Relaxed structures: MnFeP2Te6

In a sheet of MnFeP2Te6, every Te atom was replaced by S or Se. Each began in the structure of MnFeP2Te6, and the atoms and the in-plane lattice relaxed within its symmetry.

A sheet of MnFeP2Te6, spin-polarized, relaxed in PBE (Quantum ESPRESSO) (doubtful):
10
Lattice="6.8293 0 0 -3.4146 5.9143 0 0 0 16.0325" pbc="T T F"
Te 4.8 0.236 6.442
Te 1.219 1.64 6.442
Te 4.225 4.039 6.442
P 0 3.943 6.909
Fe 0 0 8.018
Mn 3.415 1.971 8.018
P 0 3.943 9.127
Te 2.03 0.236 9.594
Te 5.61 1.64 9.594
Te 2.604 4.039 9.594

A sheet of MnFeP2S6, spin-polarized, relaxed in PBE (Quantum ESPRESSO):
10
Lattice="5.8541 0 0 -2.927 5.0698 0 0 0 15.8315" pbc="T T F"
S 0.89 1.562 6.397
S -2.019 3.518 6.397
S 1.13 5.059 6.397
P 0 3.38 6.829
Fe 0 0 7.916
Mn 2.927 1.69 7.916
P 0 3.38 9.003
S -0.89 1.562 9.435
S 2.019 3.518 9.435
S -1.13 5.059 9.435

A sheet of MnFeP2Se6, spin-polarized, relaxed in PBE (Quantum ESPRESSO):
10
Lattice="6.2221 0 0 -3.1111 5.3885 0 0 0 15.9929" pbc="T T F"
Se 4.35 0.031 6.413
Se 0.963 1.606 6.413
Se 4.02 3.752 6.413
P 0 3.592 6.898
Fe 0 0 7.996
Mn 3.111 1.796 7.996
P 0 3.592 9.095
Se 1.872 0.031 9.58
Se 5.259 1.606 9.58
Se 2.202 3.752 9.58
